Relaxed structures: TaMo3Se8

In TaMo3Se8, one Se atom in 24 (site 4 of 4) was replaced by Br or Te. All runs used one cell of 36 atoms, in which the atoms and the lattice relaxed.

Br substituting for Se (site 4 of 4) in TaMo3Se8 (P-6m2), 1 in 24, relaxed in r2SCAN+D3(BJ) (VASP):
{"group": "P31m", "cell": {"a": 5.796, "c": 25.823}, "sites": [["Br", "1a", 0, 0, 0.5661], ["Mo", "1a", 0, 0, 0.2504], ["Mo", "1a", 0, 0, 0.7497], ["Mo", "2b", "1/3", "2/3", 0.2504], ["Mo", "2b", "1/3", "2/3", 0.7497], ["Mo", "3c", 0, 0.3435, 0.4995], ["Se", "1a", 0, 0, 0.0654], ["Se", "1a", 0, 0, 0.4379], ["Se", "1a", 0, 0, 0.9343], ["Se", "2b", "1/3", "2/3", 0.0654], ["Se", "2b", "1/3", "2/3", 0.435], ["Se", "2b", "1/3", "2/3", 0.5637], ["Se", "2b", "1/3", "2/3", 0.9343], ["Se", "3c", 0, 0.3331, 0.3139], ["Se", "3c", 0, 0.3334, 0.8135], ["Se", "3c", 0, 0.3334, 0.1867], ["Se", "3c", 0, 0.3336, 0.6863], ["Ta", "3c", 0, 0.3333, 0.9999]]}

Br substituting for Se (site 4 of 4) in TaMo3Se8 (P-6m2), 1 in 24, relaxed in rev-vdW-DF2 (VASP):
{"group": "P31m", "cell": {"a": 5.79, "c": 25.851}, "sites": [["Br", "1a", 0, 0, 0.4334], ["Mo", "1a", 0, 0, 0.2502], ["Mo", "1a", 0, 0, 0.7497], ["Mo", "2b", "1/3", "2/3", 0.2503], ["Mo", "2b", "1/3", "2/3", 0.7496], ["Mo", "3c", 0, 0.6565, 0.5005], ["Se", "1a", 0, 0, 0.0665], ["Se", "1a", 0, 0, 0.5632], ["Se", "1a", 0, 0, 0.9336], ["Se", "2b", "1/3", "2/3", 0.0665], ["Se", "2b", "1/3", "2/3", 0.4352], ["Se", "2b", "1/3", "2/3", 0.5659], ["Se", "2b", "1/3", "2/3", 0.9336], ["Se", "3c", 0, 0.6665, 0.3144], ["Se", "3c", 0, 0.6665, 0.8142], ["Se", "3c", 0, 0.6666, 0.1857], ["Se", "3c", 0, 0.6669, 0.6855], ["Ta", "3c", 0, 0.6667, 0]]}

Te substituting for Se (site 4 of 4) in TaMo3Se8 (P-6m2), 1 in 24, relaxed in r2SCAN+D3(BJ) (VASP):
{"group": "P31m", "cell": {"a": 5.802, "c": 26.034}, "sites": [["Mo", "1a", 0, 0, 0.2498], ["Mo", "1a", 0, 0, 0.7513], ["Mo", "2b", "1/3", "2/3", 0.2498], ["Mo", "2b", "1/3", "2/3", 0.7517], ["Mo", "3c", 0, 0.3393, 0.4969], ["Se", "1a", 0, 0, 0.0658], ["Se", "1a", 0, 0, 0.4355], ["Se", "1a", 0, 0, 0.9356], ["Se", "2b", "1/3", "2/3", 0.0658], ["Se", "2b", "1/3", "2/3", 0.4333], ["Se", "2b", "1/3", "2/3", 0.5603], ["Se", "2b", "1/3", "2/3", 0.9356], ["Se", "3c", 0, 0.3329, 0.8146], ["Se", "3c", 0, 0.3332, 0.3128], ["Se", "3c", 0, 0.3334, 0.1868], ["Se", "3c", 0, 0.3345, 0.6885], ["Ta", "3c", 0, 0.3333, 0.0007], ["Te", "1a", 0, 0, 0.5682]]}

Te substituting for Se (site 4 of 4) in TaMo3Se8 (P-6m2), 1 in 24, relaxed in rev-vdW-DF2 (VASP):
{"group": "P31m", "cell": {"a": 5.802, "c": 26.042}, "sites": [["Mo", "1a", 0, 0, 0.2496], ["Mo", "1a", 0, 0, 0.7514], ["Mo", "2b", "1/3", "2/3", 0.2497], ["Mo", "2b", "1/3", "2/3", 0.7518], ["Mo", "3c", 0, 0.3391, 0.4969], ["Se", "1a", 0, 0, 0.0665], ["Se", "1a", 0, 0, 0.4348], ["Se", "1a", 0, 0, 0.9347], ["Se", "2b", "1/3", "2/3", 0.0665], ["Se", "2b", "1/3", "2/3", 0.4327], ["Se", "2b", "1/3", "2/3", 0.5611], ["Se", "2b", "1/3", "2/3", 0.9347], ["Se", "3c", 0, 0.3328, 0.8155], ["Se", "3c", 0, 0.3331, 0.3134], ["Se", "3c", 0, 0.3334, 0.1859], ["Se", "3c", 0, 0.3346, 0.6879], ["Ta", "3c", 0, 0.3333, 0.0006], ["Te", "1a", 0, 0, 0.569]]}
